Relaxed structures: MgMnCo2Ag2

A uniaxial stress strained MgMnCo2Ag2 along [001]. Positive strain is tensile. Indices refer to the conventional cell of the ordered crystal (P21/m). The atoms and the rest of the lattice relaxed, so that the only stress is the imposed one.

MgMnCo2Ag2 (P21/m), -0.75% uniaxial strain along [001], spin-polarized, relaxed in PBEsol (VASP):
{"group": "P2_1/m", "cell": {"a": 5.312, "b": 3.954, "c": 7.986, "beta": 97.95}, "sites": [["Ag", "2e", 0.1523, 0.25, 0.5836], ["Ag", "2e", 0.4321, 0.75, 0.769], ["Co", "2e", 0.0639, 0.25, 0.2069], ["Co", "2e", 0.3041, 0.75, 0.0684], ["Mg", "2e", 0.3296, 0.75, 0.3896], ["Mn", "2e", 0.154, 0.25, 0.9258]]}

MgMnCo2Ag2 (P21/m), -1.5% uniaxial strain along [001], spin-polarized, relaxed in PBEsol (VASP):
{"group": "P2_1/m", "cell": {"a": 5.29, "b": 4.012, "c": 7.929, "beta": 99.18}, "sites": [["Ag", "2e", 0.155, 0.25, 0.582], ["Ag", "2e", 0.4365, 0.75, 0.7659], ["Co", "2e", 0.0567, 0.25, 0.2101], ["Co", "2e", 0.3123, 0.75, 0.0646], ["Mg", "2e", 0.3257, 0.75, 0.3875], ["Mn", "2e", 0.151, 0.25, 0.9282]]}

MgMnCo2Ag2 (P21/m), -2.25% uniaxial strain along [001], spin-polarized, relaxed in PBEsol (VASP):
{"group": "P2_1/m", "cell": {"a": 5.286, "b": 4.04, "c": 7.87, "beta": 99.57}, "sites": [["Ag", "2e", 0.1566, 0.25, 0.5811], ["Ag", "2e", 0.4399, 0.75, 0.7643], ["Co", "2e", 0.0525, 0.25, 0.2112], ["Co", "2e", 0.3142, 0.75, 0.0632], ["Mg", "2e", 0.3235, 0.75, 0.3871], ["Mn", "2e", 0.1504, 0.25, 0.9288]]}

MgMnCo2Ag2 (P21/m), -2.25% uniaxial strain along [001], other dimensions held, spin-polarized, relaxed in PBEsol (VASP):
{"group": "P2_1/m", "cell": {"a": 5.319, "b": 3.924, "c": 7.871, "beta": 97.28}, "sites": [["Ag", "2e", 0.1522, 0.25, 0.5834], ["Ag", "2e", 0.4345, 0.75, 0.7677], ["Co", "2e", 0.062, 0.25, 0.2092], ["Co", "2e", 0.3028, 0.75, 0.0686], ["Mg", "2e", 0.3298, 0.75, 0.3913], ["Mn", "2e", 0.1548, 0.25, 0.9262]]}
